Crystal record: MnPt2Sb (Fm-3m)

This crystal was built from MnNi2Sb (Fm-3m) by replacing Ni by Pt.

PBEsol: plane-wave DFT (VASP), gave the structure
PET-OMat-S: machine-learned potential, relaxed for itself
r2SCAN: meta-GGA DFT (VASP), relaxed for itself

Computing times, on virtual CPUs of a shared Intel Xeon server
Method | k-points | One run
PBEsol (VASP) | 11×11×11 | 96 s on 1 CPU
r2SCAN (VASP) | 11×11×11 | 2.7 min on 4 CPUs
PET-OMat-S | n/a | under 1 s on 1 CPU
One run is the wall time to compute the 4-atom cell from scratch, at fixed geometry with those k-points, plus any analysis of its bands, orbitals and charges, which differs between methods.

A machine-learned potential finds that this structure, once disturbed, distorts and gains at least 47 meV per atom. The formation energy's elemental references include antiferromagnetic fcc Mn. The Fermi velocity is from interpolated bands, which at times puts it 10 to 20% too low. The density of states is a broadened average over interpolated bands, and can be 20% or more from the value at the Fermi level itself. Bulk MnPt2Sb was computed with parallel spins. At its relaxed geometry under PBEsol, the lower of two antiparallel starts ends within 15 meV per magnetic atom, so the true order is left open.

Property | PBEsol | PET-OMat-S | r2SCAN
Formation energy (eV/atom) | −0.166 | −0.228 | n/a
Spin moment per atom (μB) | 1.04 | n/a | 1.15
Volume per atom (Å³) | 16.49 | 17.21 | 17.03
Density of states at E_F (states/eV per atom) | 0.58 | n/a | 0.45
Highest phonon at Γ (cm⁻¹) | 167 | 154 | 172
Mean Fermi velocity (10⁵ m/s) | 5.6 | n/a | 6.4

It has no band gap in PBEsol.

At 0 K, PBEsol finds it unstable against strain, though PBEsol in the program Quantum ESPRESSO finds no imaginary vibration at the zone centre.

The crystal is cubic (Fm-3m). Its primitive cell in fractional coordinates:
a, b, c = 4.535, 4.535, 4.535 Å; α, β, γ = 60°, 60°, 60°
Mn 0 0 0
Pt 0.25 0.25 0.25
Pt 0.75 0.75 0.75
Sb 0.5 0.5 0.5